Relaxed structures: Pd2Al

In Pd2Al, one Pd atom in 16 (site 2 of 2) was replaced by Pt or Au. All runs used one cell of 24 atoms, in which the atoms and the lattice relaxed.

Pt substituting for Pd (site 2 of 2) in Pd2Al (Pnma), 1 in 16, relaxed in r2SCAN (VASP):
24
Lattice="-5.4186 4.0857 -0.0021 5.4186 4.0857 0.0021 -0.003 4.0857 -7.7926" pbc="T T T"
Pt -1.804 9.193 -7.275
Pd 3.592 9.193 -7.276
Al 1.075 5.107 -6.978
Al 1.027 9.193 -6.98
Pd -0.223 7.135 -6.135
Pd 5.195 7.165 -6.133
Pd -2.935 7.141 -5.543
Pd 2.483 7.159 -5.541
Al -1.65 5.107 -4.708
Al -1.643 9.193 -4.728
Pd 0.893 5.107 -4.422
Pd 0.904 9.193 -4.412
Pd -0.9 3.061 -3.372
Pd -0.9 7.154 -3.372
Al 1.647 3.068 -3.081
Al 1.647 7.146 -3.081
Pd -2.496 5.107 -2.254
Pd 2.931 5.107 -2.257
Pd 0.229 5.107 -1.663
Pd -5.204 5.107 -1.643
Al -1.053 3.068 -0.807
Al -1.053 7.147 -0.807
Pd -3.608 3.059 -0.523
Pd 1.81 3.069 -0.521

Pt substituting for Pd (site 2 of 2) in Pd2Al (Pnma), 1 in 16, relaxed in PBEsol (VASP):
24
Lattice="-5.3816 4.0636 -0.0007 5.3816 4.0636 0.0007 -0.001 4.0636 -7.7687" pbc="T T T"
Pt -1.791 9.143 -7.252
Pd 3.577 9.143 -7.252
Al 1.051 5.08 -6.959
Al 1.022 9.143 -6.96
Pd -0.229 7.102 -6.099
Pd 5.152 7.121 -6.098
Pd -2.922 7.105 -5.545
Pd 2.459 7.117 -5.545
Al -1.648 5.08 -4.693
Al -1.641 9.143 -4.704
Pd 0.89 5.08 -4.408
Pd 0.904 9.143 -4.4
Pd -0.897 3.045 -3.361
Pd -0.897 7.114 -3.361
Al 1.645 3.052 -3.074
Al 1.645 7.107 -3.074
Pd -2.469 5.08 -2.228
Pd 2.92 5.08 -2.229
Pd -5.158 5.08 -1.658
Pd 0.235 5.08 -1.672
Al -1.036 3.048 -0.806
Al -1.036 7.112 -0.806
Pd -3.585 3.045 -0.521
Pd 1.797 3.051 -0.52

Au substituting for Pd (site 2 of 2) in Pd2Al (Pnma), 1 in 16, relaxed in r2SCAN (VASP):
24
Lattice="-5.4425 4.0786 0.0199 5.4425 4.0786 -0.0199 0.0286 4.0786 -7.829" pbc="T T T"
Au -1.844 9.177 -7.301
Pd 3.672 9.177 -7.329
Al 0.99 5.098 -7.006
Al 1.163 9.177 -6.985
Pd -0.217 7.167 -6.189
Pd -0.217 11.186 -6.189
Pd 2.503 7.138 -5.555
Pd -2.94 7.137 -5.535
Al -1.638 5.098 -4.747
Al -1.646 9.177 -4.674
Pd 0.906 5.098 -4.439
Pd 0.913 9.177 -4.436
Pd -0.876 3.067 -3.397
Pd -0.876 7.13 -3.397
Al 1.668 3.062 -3.089
Al 1.668 7.135 -3.089
Pd -2.466 5.098 -2.276
Pd 2.966 5.098 -2.264
Pd -5.184 5.098 -1.655
Pd 0.25 5.098 -1.634
Al -1.05 3.03 -0.861
Al -1.05 7.167 -0.861
Pd -3.618 3.064 -0.5
Pd 1.825 3.054 -0.52

Au substituting for Pd (site 2 of 2) in Pd2Al (Pnma), 1 in 16, relaxed in PBEsol (VASP):
24
Lattice="-5.4043 4.0564 0.0194 5.4043 4.0564 -0.0194 0.0278 4.0564 -7.8031" pbc="T T T"
Au -1.823 9.127 -7.276
Pd 3.646 9.127 -7.3
Al 0.978 5.071 -6.986
Al 1.139 9.127 -6.969
Pd 5.181 7.071 -6.167
Pd -0.224 7.126 -6.147
Pd 2.477 7.097 -5.558
Pd -2.927 7.1 -5.538
Al -1.637 5.071 -4.726
Al -1.644 9.127 -4.656
Pd 0.903 5.071 -4.426
Pd 0.912 9.127 -4.424
Pd -0.877 3.05 -3.385
Pd -0.877 7.091 -3.385
Al 1.664 3.045 -3.082
Al 1.664 7.096 -3.082
Pd -2.442 5.071 -2.246
Pd 2.953 5.071 -2.235
Pd -5.14 5.071 -1.669
Pd 0.257 5.071 -1.653
Al -1.032 3.013 -0.853
Al -1.032 7.128 -0.853
Pd -3.595 3.048 -0.5
Pd 1.809 3.036 -0.52
